ScNb2O6 (P-1)

ScNb2O6 was built from ScNb2O6 (P21/c) by rearranging the Sc and Nb atoms into a pattern of space group P-1.

VASP relaxed the cell in r2SCAN, with PBE PAW potentials (O, Sc_sv, Nb_sv), a 520 eV cutoff, Gaussian smearing of 0.1 eV. A copy was also relaxed with the machine-learned potential MACE-MPA-0.

Computing times, on virtual CPUs of a shared Intel Xeon server
Method | k-points | One run
r2SCAN (VASP) | 5×7×6 | not given
r2SCAN (GPAW) | 5×7×6 | 28 min on 8 CPUs
r2SCAN-L (VASP) | 5×7×6 | not given
MACE-MPA-0 | n/a | under 1 s on 1 CPU
PBEsol+DMFT (w2dynamics) | 8×6×4 | not given
One run is the wall time to compute the 18-atom cell from scratch, at fixed geometry with those k-points, plus any analysis of its bands, orbitals and charges, which differs between methods. DMFT's k-points and times are for primitive cells, which can have fewer atoms, and one run covers its bands and all the iterations of its loop.

The density of states is a broadened average over interpolated bands, and can be 20% or more from the value at the Fermi level itself. The k-mesh alone can make changes of about 3% in the density of states, so its trend here is hardly resolved.

Triclinic, P-1 (No. 2), with a = 4.791 Å, b = 5.720 Å, c = 7.838 Å, α = 85.2°, β = 89.3°, γ = 89.1°
O 2i (0.204, 0.864, 0.430), 2i (0.797, 0.478, 0.223), 2i (0.313, 0.036, 0.769), 2i (0.308, 0.373, 0.436), 2i (0.297, 0.705, 0.101), 2i (0.203, 0.211, 0.091)
Sc 2i (0.997, 0.168, 0.334)
Nb 2i (0.503, 0.326, 0.662), 1c (0, 1/2, 0), 1d (1/2, 0, 0)

Formation energy (eV/atom): r2SCAN gives −3.170, MACE-MPA-0 gives −2.969
Volume per atom (Å³): r2SCAN gives 11.89, MACE-MPA-0 gives 12.31
Bulk modulus (GPa): MACE-MPA-0 gives 172
Density of states within 0.4 eV of E_F (states/eV per atom): r2SCAN gives 0.39

It has no band gap in r2SCAN, and the states at the Fermi level are mainly Nb d. The hybrid HSE06 in the program VASP has no result, as it failed a test of convergence. Dynamical mean-field theory (PBEsol+DMFT in w2dynamics; U = 3.1 eV and J = 0.48 eV on Nb d; a static U of 8 eV on O p) describes the paramagnet at 600 K. Such results depend on U and J, and some true Mott insulators stay metals. The paramagnet is a Fermi liquid. It has a mass enhancement of 1.3 and no large unscreened d moment.

At 0 K, MACE-MPA-0 finds it unstable, with imaginary vibration at the zone centre (down to 142i cm⁻¹). In r2SCAN another ordering, of space group P21/c, lies 8 meV/atom lower.